Crystal record: Ni2AuAl (P4/mmm)

This crystal was modelled from Ni2AuGa (P4/mmm) by replacing Ga by Al.

Structure relaxed by r2SCAN in our DFT code. Also run on that structure: RPA@r2SCAN (VASP). Relaxed separately: the hybrid HSE06 (our DFT code) and PBEsol (our DFT code).

Computing times, on virtual CPUs of a shared AMD EPYC server
Method | k-points | One run
r2SCAN (our DFT code) | 11×11×11 | 46 s on 1 CPU
r2SCAN (VASP) | 11×11×11 | not given
PBEsol (our DFT code) | 11×11×11 | 25 s on 1 CPU
rSCAN (VASP) | 11×11×11 | not given
OFR2 (VASP) | 11×11×11 | not given
HSE06 (our DFT code) | 9×9×9 | 25 s on 4 CPUs
HSE12s (our DFT code) | 9×9×9 | 29 s on 4 CPUs
RPA@r2SCAN (VASP) | n/a | not given
One run is the wall time to compute the 4-atom cell from scratch, at fixed geometry with those k-points, plus any analysis of its bands, orbitals and charges, which differs between methods. The RPA's time for a cell covers about twenty starts of its program, on the primitive cell and several k-meshes, which count as one run.

The properties listed below are for a state with no moment on Ni. The RPA's numerical error is about 5 meV per atom in a crystal with a clear gap and 15 in one without, or at times three times that, so it doesn't resolve smaller differences. Its formation energies count from magnetic elements whose own energies can be 0.1 to 0.2 eV per atom off. HSE06 tends to make a metal's bands too wide and its moments too large, so a GGA is often nearer to measurement. The density of states is a broadened average over interpolated bands, and can be 20% or more from the value at the Fermi level itself. A review of the runs doubts the density of states from PBEsol (our DFT code), r2SCAN (our DFT code), rSCAN (VASP) and OFR2 (VASP), as the average over energy may be far from the value at the Fermi level itself, and can even change the other way.

data_Ni2AuAl
_symmetry_space_group_name_H-M 'P4/mmm'
_symmetry_Int_Tables_number 123
_cell_length_a 3.76
_cell_length_b 3.76
_cell_length_c 3.603
_cell_angle_alpha 90
_cell_angle_beta 90
_cell_angle_gamma 90
loop_
_atom_site_label
_atom_site_fract_x
_atom_site_fract_y
_atom_site_fract_z
Ni1 0 0.5 0.5
Al1 0.5 0.5 0
Au1 0 0 0

Property | Method and value
Formation energy (eV/atom) | r2SCAN gives −0.358, HSE06 gives −0.374, PBEsol gives −0.411, RPA@r2SCAN gives −0.356
Volume per atom (Å³) | r2SCAN gives 12.73, HSE06 gives 12.73, PBEsol gives 12.61
Bulk modulus (GPa) | HSE06 gives 183, PBEsol gives 193
Density of states at E_F (states/eV per atom) | r2SCAN gives 0.39, HSE06 gives 0.15, PBEsol gives 0.38
Shear modulus (GPa) | HSE06 gives 88, PBEsol gives 90
Debye temperature from elasticity (K) | HSE06 gives 400, PBEsol gives 404

It has no band gap in r2SCAN, and the states at the Fermi level are mainly Ni d. It has none in HSE06 or HSE12s either. The machine-learned potential SevenNet-0 disagrees on the shear modulus, giving 46 GPa.

At 0 K, r2SCAN finds no imaginary vibration at the zone centre.